MnZnCl4 (C2/m)

The starting structure is that of MnCl2 (R-3m), with half of the Mn replaced by Zn in one ordered arrangement.

Method
We optimised the atoms and lattice with plane-wave rVV10 in the DFT code, keeping the symmetry. We then ran the hybrid B3LYP and r2SCAN+rVV10 on the result.

Computing times, on virtual CPUs of a shared Intel Xeon (Granite Rapids) server
Method | k-points | One run
rVV10 | 7×7×4 | 89 s on 2 CPUs
r2SCAN+rVV10 | 7×7×4 | 2.4 min on 1 CPU
B3LYP | 4×4×2 | 3 min on 1 CPU
One run is the wall time to compute the 6-atom cell from scratch, at fixed geometry with those k-points, plus any analysis of its bands, orbitals and charges, which differs between methods.

The formation energy's elemental references include antiferromagnetic fcc Mn. Bulk MnZnCl4 was computed with parallel spins. At its relaxed geometry under rVV10, the lower of two antiparallel starts ends within 15 meV per magnetic atom, so the true order is left open. The geometry comes from the rVV10 functional, which tends to make lattice constants too large, by up to about 3%.

Properties
Property | Method and value
Band gap (eV) | rVV10 gives 1.61, B3LYP gives 4.43, r2SCAN+rVV10 gives 2.87
Formation energy (eV/atom) | rVV10 gives −1.249
Spin moment per atom (μB) | rVV10 gives 0.83, B3LYP gives 0.83, r2SCAN+rVV10 gives 0.83
Volume per atom (Å³) | rVV10 gives 22.20
Bulk modulus (GPa) | rVV10 gives 27
Harmonic-mean electron mass (m_e) | r2SCAN+rVV10 gives 1.076
Harmonic-mean hole mass (m_e) | rVV10 gives 1.55, r2SCAN+rVV10 gives 1.50
Shear modulus (GPa) | rVV10 gives 12

In rVV10 the valence edge is mainly Cl p and Mn d; the conduction edge is mainly Mn d.

Stability
At 0 K, rVV10 finds no imaginary vibration at the zone centre.

Structure
The crystal is monoclinic (C2/m). Its primitive cell in extended XYZ format, in Å:
6
Lattice="5.8596 -1.8238 -0.0439 5.8596 1.8238 -0.0439 -1.094 0 6.2409" pbc="T T T"
Cl 0.991 0 2.35
Cl 4.294 0 0.786
Cl 6.331 0 5.367
Cl 9.634 0 3.803
Mn 0 0 0
Zn 5.313 0 3.076

Mn has 6 Cl at 2.54 to 2.55 Å; Zn has 6 Cl at 2.51 Å.